CrFeIr6 (P4/mmm)

CrFeIr6 was modelled from CrIr3 (Pm-3m) by making a 1 + 1 superlattice of Cr and Fe (110) planes.

Structure relaxed by PBEsol in the program VASP. Also run on that structure: the hybrid HSE06 (VASP).

Computing times, on virtual CPUs of a shared Intel Xeon server
Method | k-points | One run
PBEsol (VASP) | 9×7×7 | not given
r2SCAN+SOC (VASP) | 9×7×7 | not given
SCAN (GPAW) | 9×7×7 | 5.6 min on 8 CPUs
HSE06 (VASP) | 8×6×6 | not given
PBEsol+DMFT (w2dynamics) | 10×6×6 | not given
One run is the wall time to compute the 8-atom cell from scratch, at fixed geometry with those k-points, plus any analysis of its bands, orbitals and charges, which differs between methods. HSE06 (VASP) takes its exact exchange from every second k-point along each axis. DMFT's k-points and times are for primitive cells, which can have fewer atoms, and one run covers its bands and all the iterations of its loop.

The anisotropy is the energy with the spins across an axis, as a mean over such directions, less that with them along it. Here that axis is the crystal's main axis of symmetry. It is the spin-orbit part alone, with no dipolar or shape energy, for a perfectly ordered crystal at 0 K, from the magnetic force theorem on a finer k-mesh than the one listed (in the first method, 17×12×12). In tests on 17 metals, PBEsol gave the measured sign for 16, but came within a factor of two for only 10. HSE06 tends to make a metal's bands too wide and its moments too large, so a GGA is often nearer to measurement. Bulk CrFeIr6 (1 + 1 superlattice) was computed with parallel spins. At its relaxed geometry under PBEsol, one antiparallel start ends within 15 meV per magnetic atom, so the true order is left open.

data_CrFeIr6
_symmetry_space_group_name_H-M 'P4/mmm'
_symmetry_Int_Tables_number 123
_cell_length_a 5.344
_cell_length_b 5.344
_cell_length_c 3.772
_cell_angle_alpha 90
_cell_angle_beta 90
_cell_angle_gamma 90
loop_
_atom_site_label
_atom_site_fract_x
_atom_site_fract_y
_atom_site_fract_z
Fe1 0 0 0
Cr1 0.5 0.5 0
Ir1 0.2519 0.2519 0.5
Ir2 0 0.5 0

At 0 K, the machine-learned potential SevenNet-0 finds no imaginary vibration in a supercell of 64 atoms.

Formation energy (eV/atom): PBEsol gives −0.131
Spin moment per atom (μB): PBEsol gives 0.47, HSE06 gives 0.61
Volume per atom (Å³): PBEsol gives 13.46
Magnetocrystalline anisotropy (positive for an easy axis), in meV/atom: PBEsol gives −0.100

It has no band gap in PBEsol, and the states at the Fermi level are mainly Ir d and Fe d. It has none in HSE06 either. With levels on about a quarter more k-points along each axis than its usual fine mesh, PBEsol gives a magnetocrystalline anisotropy (positive for an easy axis) of −0.114 meV/atom. OptPBE-vdW in the program VASP disagrees on the magnetocrystalline anisotropy (positive for an easy axis), giving −0.203 meV/atom. LDA in the program GPAW disagrees on the spin moment per atom, giving 0.29 μB. Dynamical mean-field theory (PBEsol+DMFT in w2dynamics; U = 4.5 eV and J = 0.7 eV on Cr d; U = 6.6 eV and J = 0.82 eV on Fe d) describes the paramagnet at 600 K. Such results depend on U and J. The paramagnet is a metal whose quasiparticles are damped, so its mass enhancement is rough. It has a mass enhancement of 2.0 and unscreened d moments of up to 1.7 μB.